Y2Pt4ZnIn3 (P-4m2)

Y2Pt4ZnIn3 was derived from Y2Pt4ZnGa3 (P-4m2) by replacing Ga by In.

r2SCAN: meta-GGA DFT (VASP), gave the structure
PBEsol: plane-wave DFT (VASP), relaxed for itself
SevenNet-0: machine-learned potential, relaxed for itself

Computing times, on virtual CPUs of a shared Intel Xeon server
Method | k-points | One run
r2SCAN (VASP) | 8×8×3 | 3.8 min on 6 CPUs
PBEsol (VASP) | 8×8×3 | 4 min on 1 CPU
SCAN (VASP) | 8×8×3 | 8.7 min on 4 CPUs
SevenNet-0 | n/a | under 1 s on 1 CPU
One run is the wall time to compute the 10-atom cell from scratch, at fixed geometry with those k-points, plus any analysis of its bands, orbitals and charges, which differs between methods.

A machine-learned potential finds that this structure, once disturbed, distorts and gains at least 33 meV per atom. Optical values are for the mean permittivity over polarisations, from direct transitions, broadened by 0.1 eV or more, and lack excitons, local fields and phonons. They have a k-mesh of their own (12×12×4), which can leave them a few per cent off. Free electrons have Gaussian fillings of 0.2 eV here, and an assumed damping of 0.1 eV. In tests on known metals, the reflectance of orange or red light was typically 5 points off, but up to 30 in coloured ones such as copper and gold. In tests on known crystals, the index and extinction at 193 nm were typically 0.1 off, and at times 0.6. The density of states is a broadened average over interpolated bands, and can be 20% or more from the value at the Fermi level itself.

Property | r2SCAN | PBEsol | SevenNet-0
Formation energy (eV/atom) | −0.805 | −0.690 | −0.720
Volume per atom (Å³) | 20.64 | 20.15 | 20.89
Reflectance at 589 nm (%) | 56.6 | 53.8 | n/a
Refractive index at 589 nm | 2.01 | 2.11 | n/a
Extinction coefficient at 193 nm | 1.72 | 1.63 | n/a
Density of states at E_F (states/eV per atom) | 0.41 | 0.42 | n/a

It has no band gap in r2SCAN.

At 0 K, SevenNet-0 finds almost no stiffness against one strain.

The crystal is tetragonal (P-4m2). Its primitive cell in POSCAR format:
Y2Pt4ZnIn3
1.0
2.8859 0 2.8859
2.8859 0 -2.8859
0 12.3932 0
Zn In Y Pt
1 3 2 4
Direct
0.5 0.5 0.5
0 0 0.5
0 0.5 0.8612
0.5 0 0.1388
0 0.5 0.2763
0.5 0 0.7237
0 0 0
0.5 0.5 0
0 0.5 0.6474
0.5 0 0.3526